Mn3FeBC3 (Pm)

This crystal was derived from Mn3FeB4 (Pm) by replacing 75% of the B by C in an ordered pattern.

Method
The DFT code relaxed the cell in r2SCAN, with the DFT code's soft PAW datasets, plane waves to 500 eV, Gaussian smearing of 0.1 eV. A copy was also relaxed with PBEsol and the machine-learned potential MACE-MPA-0.

Computing times, on virtual CPUs of a shared AMD EPYC server
Method | k-points | One run
r2SCAN | 9×13×7 | 3.9 min on 2 CPUs
PBEsol | 9×13×7 | 2.9 min on 1 CPU
r2SCAN+rVV10 | 9×13×7 | 3.5 min on 1 CPU
MACE-MPA-0 | n/a | under 1 s on 1 CPU
PBEsol+DMFT (w2dynamics) | 12×10×6 | not given
One run is the wall time to compute the 8-atom cell from scratch, at fixed geometry with those k-points, plus any analysis of its bands, orbitals and charges, which differs between methods. DMFT's k-points and times are for primitive cells, which can have fewer atoms, and one run covers its bands and all the iterations of its loop.

The cell's proportions changed by 31% as it relaxed. r2SCAN tends to overstate a metal's moments. The formation energy's elemental references include diamond-cubic C and antiferromagnetic fcc Mn. Bulk Mn3FeBC3 was computed with parallel spins. At its relaxed geometry under PBEsol, the lower of two antiparallel starts ends within 15 meV per magnetic atom, so the true order is left open. That test may not hold for r2SCAN, which finds much larger moments.

Structure
The crystal is monoclinic (Pm). Its primitive cell in fractional coordinates:
a, b, c = 4.021, 2.812, 6.342 Å; α, β, γ = 90°, 77.18°, 90°
C 0.512 0 0.8661
C 0.3309 0 0.4438
C 0.9211 0.5 0.2014
B 0.7108 0.5 0.7901
Mn 0.9861 0 0.9822
Mn 0.8378 0 0.4357
Mn 0.411 0.5 0.221
Fe 0.2713 0.5 0.6522

Properties
Property | Method and value
Formation energy (eV/atom) | r2SCAN gives 0.063, PBEsol gives −0.003, MACE-MPA-0 gives 0.036
Spin moment per atom (μB) | r2SCAN gives 1.15, PBEsol gives 0.66
Volume per atom (Å³) | r2SCAN gives 8.74, PBEsol gives 8.17, MACE-MPA-0 gives 7.97
Bulk modulus (GPa) | r2SCAN gives 181, PBEsol gives 224, MACE-MPA-0 gives 188

It has no band gap in r2SCAN, and the states at the Fermi level are mainly Mn d and Fe d. Dynamical mean-field theory (PBEsol+DMFT in w2dynamics; U = 6.6 eV and J = 0.82 eV on Fe d; U = 6 eV and J = 0.76 eV on Mn d) describes the paramagnet at 600 K. Such results depend on U and J. The paramagnet is a bad metal, in which d electrons of Mn scatter too strongly to form quasiparticles, so it has no mass enhancement. It has unscreened d moments of up to 2.0 μB.

Stability
At 0 K, PBEsol finds no imaginary vibration at the zone centre. In r2SCAN it is unstable against its elements.